Relaxed structures: Y2ZrCu6

In Y2ZrCu6, every Zr atom was replaced by Ti, Nb or Hf. Each began in the structure of Y2ZrCu6, and the atoms and the lattice relaxed within its symmetry.

Y2ZrCu6 (P6/mmm), unstable to distortion according to a learned potential, relaxed in PBEsol:
{"group": "P6/mmm", "cell": {"a": 7.251, "c": 3.282}, "sites": [["Cu", "6k", 0, 0.3296, 0.5], ["Y", "2c", "1/3", "2/3", 0], ["Zr", "1a", 0, 0, 0]]}

Y2ZrCu6 (P6/mmm), unstable to distortion according to a learned potential, relaxed in r2SCAN+D3(BJ)-ATM+SOC:
{"group": "P6/mmm", "cell": {"a": 7.244, "c": 3.347}, "sites": [["Cu", "6k", 0, 0.3295, 0.5], ["Y", "2c", "1/3", "2/3", 0], ["Zr", "1a", 0, 0, 0]]}

Y2TiCu6 (P6/mmm), unstable to distortion according to a learned potential, relaxed in PBEsol:
{"group": "P6/mmm", "cell": {"a": 7.318, "c": 3.057}, "sites": [["Cu", "6k", 0, 0.3253, 0.5], ["Ti", "1a", 0, 0, 0], ["Y", "2c", "1/3", "2/3", 0]]}

Y2TiCu6 (P6/mmm), unstable to distortion according to a learned potential, relaxed in r2SCAN+D3(BJ)-ATM+SOC:
{"group": "P6/mmm", "cell": {"a": 7.247, "c": 3.205}, "sites": [["Cu", "6k", 0, 0.3257, 0.5], ["Ti", "1a", 0, 0, 0], ["Y", "2c", "1/3", "2/3", 0]]}

Y2NbCu6 (P6/mmm), unstable to distortion according to a learned potential, relaxed in PBEsol:
{"group": "P6/mmm", "cell": {"a": 7.398, "c": 2.949}, "sites": [["Cu", "6k", 0, 0.3266, 0.5], ["Nb", "1a", 0, 0, 0], ["Y", "2c", "1/3", "2/3", 0]]}

Y2NbCu6 (P6/mmm), unstable to distortion according to a learned potential, relaxed in r2SCAN+D3(BJ)-ATM+SOC:
{"group": "P6/mmm", "cell": {"a": 7.418, "c": 2.974}, "sites": [["Cu", "6k", 0, 0.3264, 0.5], ["Nb", "1a", 0, 0, 0], ["Y", "2c", "1/3", "2/3", 0]]}

Y2HfCu6 (P6/mmm), unstable to distortion according to a learned potential, relaxed in PBEsol:
{"group": "P6/mmm", "cell": {"a": 7.254, "c": 3.249}, "sites": [["Cu", "6k", 0, 0.3285, 0.5], ["Hf", "1a", 0, 0, 0], ["Y", "2c", "1/3", "2/3", 0]]}

Y2HfCu6 (P6/mmm), unstable to distortion according to a learned potential, relaxed in r2SCAN+D3(BJ)-ATM+SOC:
{"group": "P6/mmm", "cell": {"a": 7.236, "c": 3.32}, "sites": [["Cu", "6k", 0, 0.3281, 0.5], ["Hf", "1a", 0, 0, 0], ["Y", "2c", "1/3", "2/3", 0]]}
